Relaxed structures: BaMgO2

In BaMgO2, every Ba atom was replaced by Ca or Sr. Each began in the structure of BaMgO2, and the atoms and the lattice relaxed within its symmetry.

BaMgO2 (P4/nmm), relaxed in AM05 (VASP):
{"group": "P4/nmm", "origin": 2, "cell": {"a": 3.929, "c": 7.759}, "sites": [["Ba", "2c", 0.25, 0.25, 0.6765], ["Mg", "2c", 0.25, 0.25, 0.08], ["O", "2a", 0.25, 0.75, 0], ["O", "2c", 0.25, 0.25, 0.3422]]}

BaMgO2 (P4/nmm), relaxed in vdW-DF3-opt1 (Quantum ESPRESSO):
{"group": "P4/nmm", "origin": 2, "cell": {"a": 3.932, "c": 7.773}, "sites": [["Ba", "2c", 0.25, 0.25, 0.6776], ["Mg", "2c", 0.25, 0.25, 0.0797], ["O", "2a", 0.25, 0.75, 0], ["O", "2c", 0.25, 0.25, 0.3406]]}

BaMgO2 (P4/nmm), relaxed in r2SCAN+rVV10 (our DFT code):
{"group": "P4/nmm", "origin": 2, "cell": {"a": 3.923, "c": 7.759}, "sites": [["Ba", "2c", 0.25, 0.25, 0.6776], ["Mg", "2c", 0.25, 0.25, 0.0791], ["O", "2a", 0.25, 0.75, 0], ["O", "2c", 0.25, 0.25, 0.3397]]}

CaMgO2 (P4/nmm), unstable to distortion according to a learned potential, relaxed in r2SCAN (our DFT code):
{"group": "P4/nmm", "origin": 2, "cell": {"a": 3.737, "c": 7.245}, "sites": [["Ca", "2c", 0.25, 0.25, 0.6626], ["Mg", "2c", 0.25, 0.25, 0.086], ["O", "2a", 0.25, 0.75, 0], ["O", "2c", 0.25, 0.25, 0.3589]]}

CaMgO2 (P4/nmm), unstable to distortion according to a learned potential, relaxed in PBEsol (our DFT code):
{"group": "P4/nmm", "origin": 2, "cell": {"a": 3.738, "c": 7.234}, "sites": [["Ca", "2c", 0.25, 0.25, 0.6616], ["Mg", "2c", 0.25, 0.25, 0.0868], ["O", "2a", 0.25, 0.75, 0], ["O", "2c", 0.25, 0.25, 0.3606]]}

CaMgO2 (P4/nmm), unstable to distortion according to a learned potential, relaxed in AM05 (VASP):
{"group": "P4/nmm", "origin": 2, "cell": {"a": 3.748, "c": 7.254}, "sites": [["Ca", "2c", 0.25, 0.25, 0.6614], ["Mg", "2c", 0.25, 0.25, 0.0863], ["O", "2a", 0.25, 0.75, 0], ["O", "2c", 0.25, 0.25, 0.3601]]}

CaMgO2 (P4/nmm), unstable to distortion according to a learned potential, relaxed in vdW-DF3-opt1 (Quantum ESPRESSO):
{"group": "P4/nmm", "origin": 2, "cell": {"a": 3.734, "c": 7.23}, "sites": [["Ca", "2c", 0.25, 0.25, 0.6627], ["Mg", "2c", 0.25, 0.25, 0.0869], ["O", "2a", 0.25, 0.75, 0], ["O", "2c", 0.25, 0.25, 0.3602]]}

CaMgO2 (P4/nmm), unstable to distortion according to a learned potential, relaxed in r2SCAN+rVV10 (our DFT code):
{"group": "P4/nmm", "origin": 2, "cell": {"a": 3.726, "c": 7.221}, "sites": [["Ca", "2c", 0.25, 0.25, 0.6634], ["Mg", "2c", 0.25, 0.25, 0.0863], ["O", "2a", 0.25, 0.75, 0], ["O", "2c", 0.25, 0.25, 0.3591]]}

CaMgO2 (P4/nmm), unstable to distortion according to a learned potential, relaxed in LDA (SIESTA):
{"group": "P4/nmm", "origin": 2, "cell": {"a": 3.7, "c": 7.159}, "sites": [["Ca", "2c", 0.25, 0.25, 0.6641], ["Mg", "2c", 0.25, 0.25, 0.0883], ["O", "2a", 0.25, 0.75, 0], ["O", "2c", 0.25, 0.25, 0.3617]]}

SrMgO2 (P4/nmm), unstable to distortion according to a learned potential, relaxed in PBEsol (our DFT code):
{"group": "P4/nmm", "origin": 2, "cell": {"a": 3.811, "c": 7.478}, "sites": [["Mg", "2c", 0.25, 0.25, 0.0838], ["O", "2a", 0.25, 0.75, 0], ["O", "2c", 0.25, 0.25, 0.3514], ["Sr", "2c", 0.25, 0.25, 0.6703]]}

SrMgO2 (P4/nmm), unstable to distortion according to a learned potential, relaxed in AM05 (VASP):
{"group": "P4/nmm", "origin": 2, "cell": {"a": 3.822, "c": 7.509}, "sites": [["Mg", "2c", 0.25, 0.25, 0.0833], ["O", "2a", 0.25, 0.75, 0], ["O", "2c", 0.25, 0.25, 0.3505], ["Sr", "2c", 0.25, 0.25, 0.6702]]}

SrMgO2 (P4/nmm), unstable to distortion according to a learned potential, relaxed in vdW-DF3-opt1 (Quantum ESPRESSO):
{"group": "P4/nmm", "origin": 2, "cell": {"a": 3.811, "c": 7.479}, "sites": [["Mg", "2c", 0.25, 0.25, 0.0837], ["O", "2a", 0.25, 0.75, 0], ["O", "2c", 0.25, 0.25, 0.3508], ["Sr", "2c", 0.25, 0.25, 0.6711]]}

SrMgO2 (P4/nmm), unstable to distortion according to a learned potential, relaxed in r2SCAN+rVV10 (our DFT code):
{"group": "P4/nmm", "origin": 2, "cell": {"a": 3.806, "c": 7.474}, "sites": [["Mg", "2c", 0.25, 0.25, 0.0831], ["O", "2a", 0.25, 0.75, 0], ["O", "2c", 0.25, 0.25, 0.3495], ["Sr", "2c", 0.25, 0.25, 0.6718]]}

SrMgO2 (P4/nmm), unstable to distortion according to a learned potential, relaxed in LDA (SIESTA):
{"group": "P4/nmm", "origin": 2, "cell": {"a": 3.774, "c": 7.409}, "sites": [["Mg", "2c", 0.25, 0.25, 0.0851], ["O", "2a", 0.25, 0.75, 0], ["O", "2c", 0.25, 0.25, 0.3522], ["Sr", "2c", 0.25, 0.25, 0.6723]]}

SrMgO2 (P4/nmm), held on the lattice of BaMgO2, relaxed in r2SCAN (our DFT code):
{"group": "P4/nmm", "origin": 2, "cell": {"a": 3.935, "c": 7.799}, "sites": [["Mg", "2c", 0.25, 0.25, 0.0808], ["O", "2a", 0.25, 0.75, 0], ["O", "2c", 0.25, 0.25, 0.3471], ["Sr", "2c", 0.25, 0.25, 0.6665]]}

SrMgO2 (P4/nmm), held on the lattice of BaMgO2, relaxed in PBEsol (our DFT code):
{"group": "P4/nmm", "origin": 2, "cell": {"a": 3.921, "c": 7.737}, "sites": [["Mg", "2c", 0.25, 0.25, 0.0819], ["O", "2a", 0.25, 0.75, 0], ["O", "2c", 0.25, 0.25, 0.3497], ["Sr", "2c", 0.25, 0.25, 0.6655]]}

SrMgO2 (P4/nmm), held on the lattice of BaMgO2, relaxed in AM05 (VASP):
{"group": "P4/nmm", "origin": 2, "cell": {"a": 3.929, "c": 7.757}, "sites": [["Mg", "2c", 0.25, 0.25, 0.0815], ["O", "2a", 0.25, 0.75, 0], ["O", "2c", 0.25, 0.25, 0.3488], ["Sr", "2c", 0.25, 0.25, 0.6658]]}

SrMgO2 (P4/nmm), held on the lattice of BaMgO2, relaxed in vdW-DF3-opt1 (Quantum ESPRESSO):
{"group": "P4/nmm", "origin": 2, "cell": {"a": 3.932, "c": 7.773}, "sites": [["Mg", "2c", 0.25, 0.25, 0.0817], ["O", "2a", 0.25, 0.75, 0], ["O", "2c", 0.25, 0.25, 0.3488], ["Sr", "2c", 0.25, 0.25, 0.666]]}

SrMgO2 (P4/nmm), held on the lattice of BaMgO2, relaxed in r2SCAN+rVV10 (our DFT code):
{"group": "P4/nmm", "origin": 2, "cell": {"a": 3.923, "c": 7.759}, "sites": [["Mg", "2c", 0.25, 0.25, 0.0812], ["O", "2a", 0.25, 0.75, 0], ["O", "2c", 0.25, 0.25, 0.3473], ["Sr", "2c", 0.25, 0.25, 0.6673]]}

SrMgO2 (P4/nmm), held on the lattice of BaMgO2, relaxed in LDA (SIESTA):
{"group": "P4/nmm", "origin": 2, "cell": {"a": 3.894, "c": 7.679}, "sites": [["Mg", "2c", 0.25, 0.25, 0.0831], ["O", "2a", 0.25, 0.75, 0], ["O", "2c", 0.25, 0.25, 0.3502], ["Sr", "2c", 0.25, 0.25, 0.6672]]}
